Tetragonal Nb4Ag from first principles

Nb4Ag was built from Mo4Al (I4/m) by replacing Al by Ag, then replacing Mo by Nb.

Structure relaxed by r2SCAN in our DFT code. Also run on that structure: LDA (GPAW). Relaxed separately: PBEsol (our DFT code) and the machine-learned potential SevenNet-l3i5.

Computing times, on virtual CPUs of a shared AMD EPYC server
Method | k-points | One run
r2SCAN (our DFT code) | 12×12×12 | 60 s on 1 CPU
PBEsol (our DFT code) | 12×12×12 | 43 s on 1 CPU
LDA (GPAW) | 12×12×12 | not given
r2SCAN+SOC (our DFT code) | 12×12×12 | 95 s on 2 CPUs
SevenNet-l3i5 | n/a | under 1 s on 1 CPU
PBEsol+DMFT (w2dynamics) | 12×12×12 | not given
One run is the wall time to compute the 5-atom cell from scratch, at fixed geometry with those k-points, plus any analysis of its bands, orbitals and charges, which differs between methods. DMFT's k-points and times are for primitive cells, which can have fewer atoms, and one run covers its bands and all the iterations of its loop.

The density of states is a broadened average over interpolated bands, and can be 20% or more from the value at the Fermi level itself.

The crystal is tetragonal (I4/m). Its primitive cell in JSON:
{"lattice_angstrom": [[-3.634, 3.634, 1.7115], [3.634, -3.634, 1.7115], [3.634, 3.634, -1.7115]], "species": ["Ag", "Nb", "Nb", "Nb", "Nb"], "fractional": [[0.0, 0.0, 0.0], [0.19, 0.3988, 0.5888], [0.81, 0.6012, 0.4112], [0.6012, 0.19, 0.7912], [0.3988, 0.81, 0.2088]]}

At 0 K, PBEsol finds no imaginary vibration at the zone centre. In r2SCAN it is unstable against its elements.

Formation energy (eV/atom): r2SCAN gives 0.178, PBEsol gives 0.166, SevenNet-l3i5 gives 0.198
Volume per atom (Å³): r2SCAN gives 18.08, PBEsol gives 17.56, SevenNet-l3i5 gives 18.35
Bulk modulus (GPa): r2SCAN gives 158, PBEsol gives 166, SevenNet-l3i5 gives 142
Density of states at E_F (states/eV per atom): r2SCAN gives 0.83, PBEsol gives 0.95, LDA gives 0.95
Shear modulus (GPa): r2SCAN gives 51, PBEsol gives 53, SevenNet-l3i5 gives 31
Debye temperature from elasticity (K): r2SCAN gives 306, PBEsol gives 312, SevenNet-l3i5 gives 241

It has no band gap in r2SCAN, and the states at the Fermi level are mainly Nb d. Dynamical mean-field theory (PBEsol+DMFT in w2dynamics; U = 3 eV and J = 0.48 eV on Nb d) describes the paramagnet at 600 K. Such results depend on U and J. The paramagnet is a Fermi liquid. It has a mass enhancement of 1.1 and no large unscreened d moment.